Relaxed structures: Na3BrI2

One point defect at a time was put into Na3BrI2: Na vacancy (site 2 of 2); I-on-Br antisite. The perfect cell has 30 atoms. Its lattice was held, and the atoms relaxed.

Na3BrI2 (Immm), relaxed in r2SCAN:
{"group": "Immm", "cell": {"a": 4.444, "b": 6.318, "c": 13.37}, "sites": [["Br", "2d", 0, 0.5, 0], ["I", "4j", 0, 0.5, 0.3319], ["Na", "2a", 0, 0, 0], ["Na", "4i", 0, 0, 0.3468]]}

Na3BrI2 (Immm), relaxed in PBEsol:
{"group": "Immm", "cell": {"a": 4.409, "b": 6.271, "c": 13.277}, "sites": [["Br", "2d", 0, 0.5, 0], ["I", "4j", 0, 0.5, 0.3313], ["Na", "2a", 0, 0, 0], ["Na", "4i", 0, 0, 0.3469]]}

Na3BrI2 (Immm), relaxed in r2SCAN+D3(BJ):
{"group": "Immm", "cell": {"a": 4.398, "b": 6.247, "c": 13.225}, "sites": [["Br", "2d", 0, 0.5, 0], ["I", "4j", 0, 0.5, 0.3315], ["Na", "2a", 0, 0, 0], ["Na", "4i", 0, 0, 0.3469]]}

A neutral Na vacancy (site 2 of 2) in Na3BrI2 (Immm), 30-atom cell, spin-polarized, relaxed in r2SCAN:
29
Lattice="6.6654 3.1592 -6.6848 6.6654 3.1592 6.6848 8.8871 -6.3184 0" pbc="T T T"
Br 10.971 -0.002 -6.589
Na 13.331 0 -4.819
Na 8.834 -0.017 -4.626
I 13.306 -3.16 -4.421
I 8.887 3.159 -4.413
I 6.656 -0.029 -2.281
I 11.135 0.016 -2.265
I 15.526 -0.016 -2.265
Na 11.07 -3.15 -2
Na 6.673 3.128 -2.019
Na 11.101 3.19 -2.019
Na 8.873 -6.187 -0.016
Br 13.351 -3.18 -0.012
Na 4.457 -0.132 -0.016
Na 8.892 -0.123 -0.033
Na 13.331 0 0.021
Na 17.769 0.123 -0.033
Br 8.887 3.159 0
Br 13.31 3.18 -0.012
Br 9.025 -3.158 0.096
Na 15.545 -3.15 2.016
Na 11.116 3.15 2.016
Na 11.162 -3.142 2.059
I 6.69 0.001 2.263
I 11.11 0.013 2.269
I 15.551 -0.013 2.269
I 13.34 -3.13 4.404
I 8.887 3.159 4.414
Na 8.926 -0.009 4.685

A neutral Na vacancy (site 2 of 2) in Na3BrI2 (Immm), 30-atom cell, spin-polarized, relaxed in PBEsol:
29
Lattice="6.6128 3.1354 -6.6383 6.6128 3.1354 6.6383 8.8171 -6.2709 0" pbc="T T T"
Br 10.878 -0.003 -6.543
Na 13.226 0 -4.792
Na 8.763 -0.018 -4.594
I 13.201 -3.137 -4.377
I 8.817 3.135 -4.37
I 6.611 -0.041 -2.268
I 11.058 0.025 -2.269
I 15.393 -0.025 -2.269
Na 10.985 -3.123 -1.989
Na 6.62 3.091 -2.007
Na 11.014 3.179 -2.007
Na 8.805 -6.15 -0.015
Br 13.245 -3.164 -0.016
Na 4.421 -0.121 -0.015
Na 8.835 -0.105 -0.026
Na 13.226 0 0.023
Na 17.617 0.105 -0.026
Br 8.817 3.135 0
Br 13.206 3.164 -0.016
Br 8.96 -3.133 0.096
Na 11.076 -3.118 2.044
Na 15.418 -3.128 2.003
Na 11.033 3.128 2.003
I 6.638 0.002 2.262
I 11.023 0.015 2.267
I 15.428 -0.015 2.267
I 13.228 -3.095 4.37
I 8.817 3.135 4.368
Na 8.853 -0.013 4.649

A neutral Na vacancy (site 2 of 2) in Na3BrI2 (Immm), 30-atom cell, spin-polarized, relaxed in r2SCAN+D3(BJ):
29
Lattice="6.5963 3.1237 -6.6127 6.5963 3.1237 6.6127 8.7951 -6.2475 0" pbc="T T T"
Br 10.87 -0.002 -6.528
Na 13.193 0 -4.76
Na 8.746 -0.014 -4.577
I 13.164 -3.13 -4.364
I 8.795 3.124 -4.362
I 6.587 -0.048 -2.257
I 11.023 0.023 -2.25
I 15.362 -0.023 -2.25
Na 10.955 -3.112 -1.981
Na 6.602 3.081 -2.004
Na 10.988 3.167 -2.004
Na 8.78 -6.132 -0.012
Br 13.21 -3.153 -0.015
Na 4.413 -0.116 -0.012
Na 8.806 -0.105 -0.028
Na 13.193 0 0.018
Na 17.579 0.105 -0.028
Br 8.795 3.124 -0.002
Br 13.175 3.153 -0.015
Br 8.918 -3.122 0.085
Na 11.043 -3.11 2.036
Na 15.382 -3.112 1.996
Na 11.004 3.112 1.996
I 6.625 0.007 2.249
I 11.008 0.01 2.259
I 15.377 -0.01 2.259
I 13.201 -3.076 4.355
I 8.795 3.124 4.36
Na 8.834 -0.012 4.631

A neutral I-on-Br antisite in Na3BrI2 (Immm), 30-atom cell, relaxed in r2SCAN:
{"group": "C2/m", "cell": {"a": 14.752, "b": 13.37, "c": 10.904, "beta": 119.23}, "sites": [["Br", "4i", 0.0986, 0, 0.8985], ["Br", "4i", 0.2015, 0.5, 0.2983], ["I", "2d", 0, 0.5, 0.5], ["I", "4h", 0, 0.1676, 0.5], ["I", "8j", 0.1007, 0.3311, 0.9026], ["I", "8j", 0.2001, 0.1669, 0.2989], ["Na", "2b", 0, 0.5, 0], ["Na", "4g", 0, 0.1535, 0], ["Na", "4i", 0.1012, 0, 0.4025], ["Na", "4i", 0.2066, 0.5, 0.8128], ["Na", "8j", 0.1038, 0.3413, 0.3942], ["Na", "8j", 0.1987, 0.1539, 0.7992]]}

A neutral I-on-Br antisite in Na3BrI2 (Immm), 30-atom cell, relaxed in PBEsol:
{"group": "C2/m", "cell": {"a": 14.637, "b": 13.277, "c": 10.82, "beta": 119.21}, "sites": [["Br", "4i", 0.0982, 0, 0.8978], ["Br", "4i", 0.2014, 0.5, 0.2982], ["I", "2d", 0, 0.5, 0.5], ["I", "4h", 0, 0.1686, 0.5], ["I", "8j", 0.1006, 0.3305, 0.9026], ["I", "8j", 0.2005, 0.1671, 0.2989], ["Na", "2b", 0, 0.5, 0], ["Na", "4g", 0, 0.1532, 0], ["Na", "4i", 0.1012, 0, 0.4027], ["Na", "4i", 0.2063, 0.5, 0.813], ["Na", "8j", 0.1039, 0.3413, 0.3941], ["Na", "8j", 0.1987, 0.1539, 0.7992]]}

A neutral I-on-Br antisite in Na3BrI2 (Immm), 30-atom cell, relaxed in r2SCAN+D3(BJ):
{"group": "C2/m", "cell": {"a": 14.597, "b": 13.225, "c": 10.788, "beta": 119.27}, "sites": [["Br", "4i", 0.0982, 0, 0.8978], ["Br", "4i", 0.2014, 0.5, 0.2982], ["I", "2d", 0, 0.5, 0.5], ["I", "4h", 0, 0.168, 0.5], ["I", "8j", 0.1006, 0.3308, 0.9026], ["I", "8j", 0.2003, 0.167, 0.2989], ["Na", "2b", 0, 0.5, 0], ["Na", "4g", 0, 0.1532, 0], ["Na", "4i", 0.1013, 0, 0.4026], ["Na", "4i", 0.2066, 0.5, 0.8132], ["Na", "8j", 0.1039, 0.3413, 0.3942], ["Na", "8j", 0.1987, 0.1539, 0.7992]]}
